Computed properties of RhIrO4 (Pmn21)

The starting structure is that of IrO2 (P4_2/mnm), with 1/2 of the Ir replaced by Rh in one ordered arrangement.

How was it computed?
PBEsol: plane-wave DFT (VASP), gave the structure
MACE-MPA-0: machine-learned potential, relaxed for itself

Computing times, on virtual CPUs of a shared server
Method | k-points | One run
PBEsol (VASP) | 10×4×7 | not given
r2SCAN (Quantum ESPRESSO) | 10×4×7 | 7.3 min on 16 CPUs
MACE-MPA-0 | n/a | under 1 s on 1 CPU
One run is the wall time to compute the 12-atom cell from scratch, at fixed geometry with those k-points, plus any analysis of its bands, orbitals and charges, which differs between methods.

The density of states is a broadened average over interpolated bands, and can be 20% or more from the value at the Fermi level itself.

Where are the atoms?
Orthorhombic, Pmn21 (No. 31), with a = 3.125 Å, b = 8.947 Å, c = 4.479 Å
O 2a (0, 0.529, 0.694), 2a (0, 0.221, 0.308), 2a (0, 0.721, 0.308), 2a (0, 0.029, 0.691)
Rh 2a (0, 0.877, 0.998)
Ir 2a (0, 0.373, 0.002)

What is known of its stability?
At 0 K, MACE-MPA-0 finds no imaginary vibration in a supercell of 48 atoms.

What does the calculation predict?
Method | Formation energy (eV/atom) | Bulk modulus (GPa) | Density of states within 0.4 eV of E_F (states/eV per atom)
PBEsol | −0.929 | n/a | 0.51
MACE-MPA-0 | −0.948 | 224 | n/a